Crystal record: Nb3VAu2 (C2/m)

This crystal was modelled from Nb2Au (Fmmm) by replacing 25% of the Nb by V in an ordered pattern, then rearranging the V and Nb atoms into a pattern of space group C2/m.

We optimised the atoms and lattice with plane-wave r2SCAN in our DFT code, keeping the symmetry. We then ran the hybrid HSE06 (our DFT code) and RPA@r2SCAN (VASP) on the result. For comparison we relaxed it with PBEsol (our DFT code).

Computing times, on virtual CPUs of a shared AMD EPYC server
Method | k-points | One run
r2SCAN (our DFT code) | 6×6×5 | 2 min on 1 CPU
r2SCAN (VASP) | 6×6×5 | not given
PBEsol (our DFT code) | 6×6×5 | 78 s on 1 CPU
MS-B86bl (VASP) | 6×6×5 | not given
r2SCAN+rVV10 (our DFT code) | 6×6×5 | 45 s on 2 CPUs
HSE06 (our DFT code) | 6×6×5 | 1.8 min on 8 CPUs
HISS (our DFT code) | 6×6×5 | 2.1 min on 8 CPUs
RPA@r2SCAN (VASP) | n/a | not given
One run is the wall time to compute the 12-atom cell from scratch, at fixed geometry with those k-points, plus any analysis of its bands, orbitals and charges, which differs between methods. The RPA's time for a cell covers about twenty starts of its program, on the primitive cell and several k-meshes, which count as one run.

The RPA's numerical error is about 5 meV per atom in a crystal with a clear gap and 15 in one without, or at times three times that, so it doesn't resolve smaller differences. HSE06 tends to make a metal's bands too wide and its moments too large, so a GGA is often nearer to measurement. The density of states is a broadened average over interpolated bands, and can be 20% or more from the value at the Fermi level itself. The k-mesh alone can make changes of about 3% in the density of states, so its trend here is hardly resolved.

data_Nb3VAu2
_symmetry_space_group_name_H-M 'C2/m'
_symmetry_Int_Tables_number 12
_cell_length_a 8.547
_cell_length_b 6.986
_cell_length_c 7.099
_cell_angle_alpha 90
_cell_angle_beta 107.14
_cell_angle_gamma 90
loop_
_atom_site_label
_atom_site_fract_x
_atom_site_fract_y
_atom_site_fract_z
V1 0.5884 0 0.3472
Nb1 0.0826 0 0.3308
Nb2 0.3352 0.245 0.3365
Au1 0 0.2678 0
Au2 0.76 0 0.006

Property | r2SCAN | HSE06 | PBEsol | RPA@r2SCAN
Formation energy (eV/atom) | −0.111 | n/a | −0.112 | −0.096
Volume per atom (Å³) | 16.88 | n/a | 16.46 | n/a
Density of states within 0.4 eV of E_F (states/eV per atom) | 0.69 | 0.52 | 0.71 | n/a

It has no band gap in r2SCAN, and the states at the Fermi level are mainly Nb d and V d. It has none in HSE06 or HISS either.

At 0 K, PBEsol finds no imaginary vibration at the zone centre. In RPA@r2SCAN (VASP), at the r2SCAN geometry, another ordering, of space group Pm, lies 2 meV/atom higher.